Relaxed structures: Ti3AlC

In Ti3AlC, every Al atom was replaced by Mg or Sn. Each began in the structure of Ti3AlC, and the atoms and the lattice relaxed within its symmetry.

Ti3AlC (Pm-3m), relaxed in GAM (VASP):
{"group": "Pm-3m", "cell": {"a": 4.151}, "sites": [["Al", "1a", 0, 0, 0], ["C", "1b", 0.5, 0.5, 0.5], ["Ti", "3c", 0, 0.5, 0.5]]}

Ti3AlC (Pm-3m), relaxed in LAK (VASP):
{"group": "Pm-3m", "cell": {"a": 4.2}, "sites": [["Al", "1a", 0, 0, 0], ["C", "1b", 0.5, 0.5, 0.5], ["Ti", "3c", 0, 0.5, 0.5]]}

Ti3MgC (Pm-3m), relaxed in GAM (VASP):
{"group": "Pm-3m", "cell": {"a": 4.243}, "sites": [["C", "1b", 0.5, 0.5, 0.5], ["Mg", "1a", 0, 0, 0], ["Ti", "3c", 0, 0.5, 0.5]]}

Ti3MgC (Pm-3m), relaxed in LDA (VASP):
{"group": "Pm-3m", "cell": {"a": 4.182}, "sites": [["C", "1b", 0.5, 0.5, 0.5], ["Mg", "1a", 0, 0, 0], ["Ti", "3c", 0, 0.5, 0.5]]}

Ti3MgC (Pm-3m), relaxed in LAK (VASP):
{"group": "Pm-3m", "cell": {"a": 4.28}, "sites": [["C", "1b", 0.5, 0.5, 0.5], ["Mg", "1a", 0, 0, 0], ["Ti", "3c", 0, 0.5, 0.5]]}

Ti3SnC (Pm-3m), relaxed in GAM (VASP):
{"group": "Pm-3m", "cell": {"a": 4.224}, "sites": [["C", "1b", 0.5, 0.5, 0.5], ["Sn", "1a", 0, 0, 0], ["Ti", "3c", 0, 0.5, 0.5]]}

Ti3SnC (Pm-3m), relaxed in LAK (VASP):
{"group": "Pm-3m", "cell": {"a": 4.276}, "sites": [["C", "1b", 0.5, 0.5, 0.5], ["Sn", "1a", 0, 0, 0], ["Ti", "3c", 0, 0.5, 0.5]]}

Ti3MgC (Pm-3m), held on the lattice of Ti3AlC, relaxed in r2SCAN (VASP):
{"group": "Pm-3m", "cell": {"a": 4.17}, "sites": [["C", "1b", 0.5, 0.5, 0.5], ["Mg", "1a", 0, 0, 0], ["Ti", "3c", 0, 0.5, 0.5]]}

Ti3MgC (Pm-3m), held on the lattice of Ti3AlC, relaxed in PBEsol (Quantum ESPRESSO):
{"group": "Pm-3m", "cell": {"a": 4.14}, "sites": [["C", "1b", 0.5, 0.5, 0.5], ["Mg", "1a", 0, 0, 0], ["Ti", "3c", 0, 0.5, 0.5]]}

Ti3MgC (Pm-3m), held on the lattice of Ti3AlC, relaxed in GAM (VASP):
{"group": "Pm-3m", "cell": {"a": 4.151}, "sites": [["C", "1b", 0.5, 0.5, 0.5], ["Mg", "1a", 0, 0, 0], ["Ti", "3c", 0, 0.5, 0.5]]}

Ti3MgC (Pm-3m), held on the lattice of Ti3AlC, relaxed in LDA (VASP):
{"group": "Pm-3m", "cell": {"a": 4.109}, "sites": [["C", "1b", 0.5, 0.5, 0.5], ["Mg", "1a", 0, 0, 0], ["Ti", "3c", 0, 0.5, 0.5]]}

Ti3MgC (Pm-3m), held on the lattice of Ti3AlC, relaxed in LAK (VASP):
{"group": "Pm-3m", "cell": {"a": 4.2}, "sites": [["C", "1b", 0.5, 0.5, 0.5], ["Mg", "1a", 0, 0, 0], ["Ti", "3c", 0, 0.5, 0.5]]}
